Sn5S2Se2Te (C2/m)

This crystal was built from Ge5S2Se2Te (C2/m; itself made from GeSe by substitution) by replacing Ge by Sn.

Method
The geometry is from r2SCAN (VASP, 500 eV cutoff) under symmetry constraints. Values from PBEsol (VASP) and the machine-learned potential PET-OMat-S follow a separate relaxation.

Computing times, on virtual CPUs of a shared AMD EPYC server
Method | k-points | One run
r2SCAN (VASP) | 7×7×5 | not given
r2SCAN (GPAW) | 7×7×5 | 30 min on 8 CPUs
PBEsol (VASP) | 7×7×5 | not given
PET-OMat-S | n/a | under 1 s on 1 CPU
One run is the wall time to compute the 10-atom cell from scratch, at fixed geometry with those k-points, plus any analysis of its bands, orbitals and charges, which differs between methods.

A machine-learned potential finds that this structure, once disturbed, distorts and gains at least 9 meV per atom. The formation energy's elemental references include the S8 molecule.

Structure
Monoclinic, C2/m (No. 12), with a = 13.427 Å, b = 6.045 Å, c = 9.474 Å, β = 134.4°
S 4i (0.7858, 0, 0.176)
Sn 4i (0.1118, 0, 0.427), 4i (0.3025, 0, 0.183), 2b (0, 1/2, 0)
Se 4i (0.3881, 0, 0.594)
Te 2a (0, 0, 0)

Stability
At 0 K, PET-OMat-S finds it unstable, with imaginary vibration at the zone centre (down to 86i cm⁻¹).

Properties
Formation energy (eV/atom): r2SCAN gives −0.348, PBEsol gives −0.389, PET-OMat-S gives −0.380
Volume per atom (Å³): r2SCAN gives 27.47, PBEsol gives 26.28, PET-OMat-S gives 27.71

It has no band gap in r2SCAN.